Relaxed structures: YB2

In YB2, a fraction x of the B atoms was replaced by C. Every composition used one cell of 6 atoms with 4 of these sites, and the atoms and the lattice relaxed.

Y2B3C (Imm2), relaxed in PBEsol (our DFT code):
{"group": "Imm2", "cell": {"a": 3.142, "b": 7.753, "c": 5.445}, "sites": [["B", "2a", 0, 0, 0.3275], ["B", "2a", 0, 0, 0.6701], ["B", "2b", 0, 0.5, 0.3407], ["C", "2b", 0, 0.5, 0.6619], ["Y", "4d", 0, 0.2506, 0.9999]]}

YBC (P-6m2), relaxed in r2SCAN (our DFT code):
{"group": "P-6m2", "cell": {"a": 3.021, "c": 4.039}, "sites": [["B", "1b", 0, 0, 0.5], ["C", "1d", "1/3", "2/3", 0.5], ["Y", "1e", "2/3", "1/3", 0]]}

YBC (P-6m2), relaxed in PBEsol (our DFT code):
{"group": "P-6m2", "cell": {"a": 3.004, "c": 3.982}, "sites": [["B", "1b", 0, 0, 0.5], ["C", "1d", "1/3", "2/3", 0.5], ["Y", "1e", "2/3", "1/3", 0]]}

YBC (P-6m2), relaxed in BEEF-vdW (VASP):
{"group": "P-6m2", "cell": {"a": 3.025, "c": 4.039}, "sites": [["B", "1b", 0, 0, 0.5], ["C", "1d", "1/3", "2/3", 0.5], ["Y", "1e", "2/3", "1/3", 0]]}

YBC (P-6m2), relaxed in HSE06 (our DFT code):
{"group": "P-6m2", "cell": {"a": 3.016, "c": 3.991}, "sites": [["B", "1d", "1/3", "2/3", 0.5], ["C", "1f", "2/3", "1/3", 0.5], ["Y", "1a", 0, 0, 0]]}

Y2BC3 (Imm2), unstable to distortion according to a learned potential, relaxed in PBEsol (our DFT code):
{"group": "Imm2", "cell": {"a": 2.943, "b": 8.021, "c": 5.074}, "sites": [["B", "2a", 0, 0, 0.3277], ["C", "2a", 0, 0, 0.6709], ["C", "2b", 0, 0.5, 0.3405], ["C", "2b", 0, 0.5, 0.6615], ["Y", "4d", 0, 0.2504, 0.9997]]}

YC2 (Cmmm), relaxed in r2SCAN (our DFT code) (doubtful: the cells may differ in a second way, such as a distortion that only some of them made, so their differences needn't come from the stated change):
{"group": "Cmmm", "cell": {"a": 2.75, "b": 7.203, "c": 3.338}, "sites": [["C", "4j", 0, 0.2942, 0.5], ["Y", "2a", 0, 0, 0]]}

YC2 (Cmmm), relaxed in PBEsol (our DFT code) (doubtful: the cells may differ in a second way, such as a distortion that only some of them made, so their differences needn't come from the stated change):
{"group": "Cmmm", "cell": {"a": 2.753, "b": 7.049, "c": 3.306}, "sites": [["C", "4j", 0, 0.2932, 0.5], ["Y", "2a", 0, 0, 0]]}

YC2 (Cmmm), relaxed in BEEF-vdW (VASP) (doubtful: the cells may differ in a second way, such as a distortion that only some of them made, so their differences needn't come from the stated change):
{"group": "Cmmm", "cell": {"a": 2.763, "b": 7.203, "c": 3.345}, "sites": [["C", "4j", 0, 0.2944, 0.5], ["Y", "2a", 0, 0, 0]]}

YC2 (Cmmm), relaxed in HSE06 (our DFT code) (doubtful: the cells may differ in a second way, such as a distortion that only some of them made, so their differences needn't come from the stated change):
{"group": "Cmmm", "cell": {"a": 2.752, "b": 7.118, "c": 3.323}, "sites": [["C", "4j", 0, 0.2934, 0.5], ["Y", "2a", 0, 0, 0]]}
